Relaxed structures: SnGeSe2

The Ge and Sn atoms of SnGeSe2 were arranged in different patterns on the sites that they share. All patterns used one cell of 16 atoms with 8 of these sites, and the atoms and the lattice relaxed.

SnGeSe2 (R-3m), relaxed in r2SCAN (VASP):
{"group": "R-3m", "cell": {"a": 4.107, "c": 20.208}, "sites": [["Ge", "3b", 0, 0, 0.5], ["Se", "6c", 0, 0, 0.2443], ["Sn", "3a", 0, 0, 0]]}

SnGeSe2 (R-3m), relaxed in OFR2 (VASP):
{"group": "R-3m", "cell": {"a": 4.069, "c": 20.026}, "sites": [["Ge", "3a", 0, 0, 0], ["Se", "6c", 0, 0, 0.2557], ["Sn", "3b", 0, 0, 0.5]]}

SnGeSe2 (P4/mmm), relaxed in r2SCAN (VASP):
{"group": "P4/mmm", "cell": {"a": 4.126, "c": 5.831}, "sites": [["Ge", "1c", 0.5, 0.5, 0], ["Se", "1a", 0, 0, 0], ["Se", "1d", 0.5, 0.5, 0.5], ["Sn", "1b", 0, 0, 0.5]]}

SnGeSe2 (P4/mmm), relaxed in OFR2 (VASP):
{"group": "P4/mmm", "cell": {"a": 4.088, "c": 5.777}, "sites": [["Ge", "1d", 0.5, 0.5, 0.5], ["Se", "1b", 0, 0, 0.5], ["Se", "1c", 0.5, 0.5, 0], ["Sn", "1a", 0, 0, 0]]}

SnGeSe2 (Imma), unstable to distortion according to a learned potential, relaxed in r2SCAN (VASP):
{"group": "Imma", "cell": {"a": 8.229, "b": 11.651, "c": 8.246}, "sites": [["Ge", "4a", 0, 0, 0], ["Ge", "4d", 0.25, 0.25, 0.75], ["Se", "4e", 0, 0.25, 0.5114], ["Se", "4e", 0, 0.25, 0.9886], ["Se", "8g", 0.25, 0.0057, 0.75], ["Sn", "4b", 0, 0, 0.5], ["Sn", "4c", 0.25, 0.25, 0.25]]}

SnGeSe2 (Imma), unstable to distortion according to a learned potential, relaxed in PBEsol (GPAW):
{"group": "Imma", "cell": {"a": 8.127, "b": 11.512, "c": 8.151}, "sites": [["Ge", "4a", 0, 0, 0], ["Ge", "4d", 0.25, 0.25, 0.75], ["Se", "4e", 0, 0.25, 0.5122], ["Se", "4e", 0, 0.25, 0.9878], ["Se", "8g", 0.25, 0.0062, 0.75], ["Sn", "4b", 0, 0, 0.5], ["Sn", "4c", 0.25, 0.25, 0.25]]}

SnGeSe2 (Imma), unstable to distortion according to a learned potential, relaxed in OFR2 (VASP):
{"group": "Imma", "cell": {"a": 8.154, "b": 11.544, "c": 8.169}, "sites": [["Ge", "4a", 0, 0, 0], ["Ge", "4c", 0.25, 0.25, 0.25], ["Se", "4e", 0, 0.25, 0.0115], ["Se", "4e", 0, 0.25, 0.4885], ["Se", "8g", 0.25, 0.0058, 0.25], ["Sn", "4b", 0, 0, 0.5], ["Sn", "4d", 0.25, 0.25, 0.75]]}

SnGeSe2 (Fd-3m), unstable to distortion according to a learned potential, relaxed in r2SCAN (VASP):
{"group": "Fd-3m", "origin": 2, "cell": {"a": 11.633}, "sites": [["Ge", "16c", 0, 0, 0], ["Se", "32e", 0.0057, 0.0057, 0.2443], ["Sn", "16d", 0, 0, 0.5]]}

SnGeSe2 (Fd-3m), unstable to distortion according to a learned potential, relaxed in PBEsol (GPAW):
{"group": "Fd-3m", "origin": 2, "cell": {"a": 11.495}, "sites": [["Ge", "16d", 0, 0, 0.5], ["Se", "32e", 0.0061, 0.0061, 0.7439], ["Sn", "16c", 0, 0, 0]]}

SnGeSe2 (Fd-3m), unstable to distortion according to a learned potential, relaxed in OFR2 (VASP):
{"group": "Fd-3m", "origin": 2, "cell": {"a": 11.526}, "sites": [["Ge", "16c", 0, 0, 0], ["Se", "32e", 0.0057, 0.0057, 0.2443], ["Sn", "16d", 0, 0, 0.5]]}
